Tetragonal V4Re5 from first principles

This crystal was modelled from V4W5 (I4/mmm) by replacing W by Re.

r2SCAN: meta-GGA DFT (VASP), gave the structure
PBEsol: plane-wave DFT (VASP), relaxed for itself
PET-OMat-S: machine-learned potential, relaxed for itself

Computing times, on virtual CPUs of a shared AMD EPYC server
Method | k-points | One run
r2SCAN (VASP) | 11×11×11 | not given
r2SCAN (GPAW) | 11×11×11 | 26 min on 8 CPUs
PBEsol (VASP) | 11×11×11 | not given
PET-OMat-S | n/a | 1.2 s on 1 CPU
One run is the wall time to compute the 9-atom cell from scratch, at fixed geometry with those k-points, plus any analysis of its bands, orbitals and charges, which differs between methods.

The density of states is a broadened average over interpolated bands, and can be 20% or more from the value at the Fermi level itself.

The crystal is tetragonal (I4/mmm). Its primitive cell in POSCAR format:
V4Re5
1.0
0 0 -3.0256
4.5561 -4.5561 -1.5128
-4.5561 -4.5561 1.5128
V Re
4 5
Direct
0.6666 0 0.3333
0.3334 0 0.6667
0.3334 0.3333 0
0.6666 0.6667 0
0 0 0
0.6717 0.3283 0.6717
0.3283 0.6717 0.3283
0 0.6717 0.6717
0 0.3283 0.3283

Formation energy (eV/atom): r2SCAN gives −0.342, PBEsol gives −0.262, PET-OMat-S gives −0.261
Volume per atom (Å³): r2SCAN gives 13.96, PBEsol gives 13.74, PET-OMat-S gives 14.21
Bulk modulus (GPa): PET-OMat-S gives 275
Density of states at E_F (states/eV per atom): r2SCAN gives 0.57, PBEsol gives 0.61

It has no band gap in r2SCAN, and the states at the Fermi level are mainly V d and Re d.

At 0 K, PET-OMat-S finds no imaginary vibration in a supercell of 18 atoms.